Tetragonal Fe2MnSnN from first principles

The starting structure is a calculated one from the Alexandria database (agm001609381).

How was it computed?
The geometry is from PBEsol (our DFT code, 420 eV cutoff) under symmetry constraints. Single-point runs followed with LDA+SOC (VASP). Values from the machine-learned potential PET-OMat-S and r2SCAN (our DFT code) follow a separate relaxation.

Computing times, on virtual CPUs of a shared AMD EPYC server
Method | k-points | One run
PBEsol (our DFT code) | 9×9×9 | 43 s on 1 CPU
LDA+SOC (VASP) | 9×9×9 | not given
r2SCAN (our DFT code) | 9×9×9 | 27 s on 1 CPU
HSE06 (VASP) | 5×5×5 | not given
PET-OMat-S | n/a | under 1 s on 1 CPU
PBEsol+DMFT (w2dynamics) | 10×10×10 | not given
One run is the wall time to compute the 5-atom cell from scratch, at fixed geometry with those k-points, plus any analysis of its bands, orbitals and charges, which differs between methods. DMFT's k-points and times are for primitive cells, which can have fewer atoms, and one run covers its bands and all the iterations of its loop.

The formation energy's elemental references include antiferromagnetic fcc Mn. The density of states is a broadened average over interpolated bands, and can be 20% or more from the value at the Fermi level itself. Bulk Fe2MnSnN was computed with parallel spins. At its relaxed geometry under PBEsol, the lower of two antiparallel starts ends within 15 meV per magnetic atom, so the true order is left open. A review of the runs doubts the density of states from HSE06 (VASP) and PBEsol+DMFT (w2dynamics), as the result may owe much to the strain of another method's geometry.

Where are the atoms?
data_Fe2MnSnN
_symmetry_space_group_name_H-M 'P4/mmm'
_symmetry_Int_Tables_number 123
_cell_length_a 3.835
_cell_length_b 3.835
_cell_length_c 3.833
_cell_angle_alpha 90
_cell_angle_beta 90
_cell_angle_gamma 90
loop_
_atom_site_label
_atom_site_fract_x
_atom_site_fract_y
_atom_site_fract_z
N1 0 0 0.5
Mn1 0 0 0
Fe1 0 0.5 0.5
Sn1 0.5 0.5 0

What does the calculation predict?
Property | Method and value
Formation energy (eV/atom) | PET-OMat-S gives −0.110
Bulk modulus (GPa) | PET-OMat-S gives 80
Density of states within 0.4 eV of E_F (states/eV per atom) | LDA+SOC gives 1.27, r2SCAN gives 0.65

All-electron WC in the program FLEUR has no result, as it didn't converge within the allowed steps.

What is known of its stability?
At 0 K, PBEsol finds no imaginary vibration at the zone centre.